Relaxed structures: TiHfCN

A uniaxial stress strained TiHfCN along [11-20]. Positive strain is tensile. The atoms and the rest of the lattice relaxed, so that the only stress is the imposed one.

TiHfCN (R3m), -1% uniaxial strain along [11-20], relaxed in PBE (VASP):
{"group": "Cm", "cell": {"a": 5.475, "b": 3.123, "c": 5.455, "beta": 109.53}, "sites": [["C", "2a", 0.2455, 0, 0.7377], ["Hf", "2a", 0, 0, 0.9988], ["N", "2a", 0.2534, 0.5, 0.2586], ["Ti", "2a", 0.0011, 0.5, 0.505]]}

TiHfCN (R3m), -0.5% uniaxial strain along [11-20], relaxed in PBE (VASP):
{"group": "Cm", "cell": {"a": 5.47, "b": 3.139, "c": 5.449, "beta": 109.54}, "sites": [["C", "2a", 0.2457, 0, 0.7378], ["Hf", "2a", 0.4998, 0.5, 0.9988], ["N", "2a", 0.2531, 0.5, 0.2585], ["Ti", "2a", 0.0014, 0.5, 0.505]]}

TiHfCN (R3m), +0.5% uniaxial strain along [11-20], relaxed in PBE (VASP):
{"group": "Cm", "cell": {"a": 5.459, "b": 3.171, "c": 5.438, "beta": 109.55}, "sites": [["C", "2a", 0.2538, 0.5, 0.2621], ["Hf", "2a", 0.0006, 0, 0.0011], ["N", "2a", 0.2476, 0, 0.7418], ["Ti", "2a", 0.4981, 0, 0.4951]]}

TiHfCN (R3m), +1% uniaxial strain along [11-20], relaxed in PBE (VASP):
{"group": "Cm", "cell": {"a": 5.453, "b": 3.186, "c": 5.432, "beta": 109.56}, "sites": [["C", "2a", 0.2536, 0.5, 0.262], ["Hf", "2a", 0.0008, 0, 0.001], ["N", "2a", 0.2479, 0, 0.7419], ["Ti", "2a", 0.4978, 0, 0.4951]]}

TiHfCN (R3m), +1% uniaxial strain along [11-20], other dimensions held, relaxed in PBE (VASP):
{"group": "Cm", "cell": {"a": 5.464, "b": 3.186, "c": 5.443, "beta": 109.55}, "sites": [["C", "2a", 0.2536, 0.5, 0.2619], ["Hf", "2a", 0.0007, 0, 0.0011], ["N", "2a", 0.2479, 0, 0.7421], ["Ti", "2a", 0.4978, 0, 0.495]]}
